W3MoS6Te2 (Pm)

The starting structure is that of WS2 (P6_3/mmc), with 1/4 of the W replaced by Mo and 1/4 of the S replaced by Te in one ordered arrangement.

How was it computed?
We optimised the atoms and lattice with plane-wave r2SCAN+D3(BJ) in VASP, keeping the symmetry. We then ran the hybrid PBE0@PBE (GPAW) on the result.

Computing times, on virtual CPUs of a shared server
Method | k-points | One run
r2SCAN+D3(BJ) (VASP) | 4×7×2 | not given
r2SCAN+D3(BJ) (GPAW) | 4×7×2 | 7.6 min on 8 CPUs
GLLB-SC (GPAW) | 4×7×2 | 3.1 min on 2 CPUs
PBE0@PBE (GPAW) | 3×4×1 | 2 min on 2 CPUs
One run is the wall time to compute the 12-atom cell from scratch, at fixed geometry with those k-points, plus any analysis of its bands, orbitals and charges, which differs between methods.

The PBE0@PBE k-mesh misses a band edge, which was reached by a step of 0.22 eV along the r2SCAN+D3(BJ) bands. Spin-orbit coupling is left out of the properties listed below, though the crystal holds Te and W. The formation energy's elemental references include the S8 molecule.

Where are the atoms?
data_W3MoS6Te2
_symmetry_space_group_name_H-M 'Pm'
_symmetry_Int_Tables_number 6
_cell_length_a 5.607
_cell_length_b 3.259
_cell_length_c 13.141
_cell_angle_alpha 90
_cell_angle_beta 92.27
_cell_angle_gamma 90
loop_
_atom_site_label
_atom_site_fract_x
_atom_site_fract_y
_atom_site_fract_z
S1 0.8457 0.5 0.6188
S2 0.6553 0 0.3808
S3 0.3435 0 0.6137
S4 0.1332 0.5 0.1514
S5 0.3662 0 0.8486
S6 0.1561 0.5 0.3861
Mo1 0.3039 0 0.2675
Te1 0.6281 0 0.1209
Te2 0.8712 0.5 0.8797
W1 0.8185 0.5 0.2681
W2 0.6833 0 0.7323
W3 0.1951 0.5 0.7321

What is known of its stability?
At 0 K, PBE+D3(BJ) in the program VASP finds no imaginary vibration at the zone centre.

What does the calculation predict?
Method | Band gap (eV) | Formation energy (eV/atom) | Volume per atom (Å³)
r2SCAN+D3(BJ) | 0.74 | −0.752 | 19.99
PBE0@PBE | 1.77 | n/a | n/a

In r2SCAN+D3(BJ) the gap is indirect; the valence edge is mainly W d, S p and Mo d; the conduction edge is mainly W d and Mo d. The machine-learned potential PET-OMAD-S+D3(BJ) disagrees on the volume per atom, giving 18.31 Å³.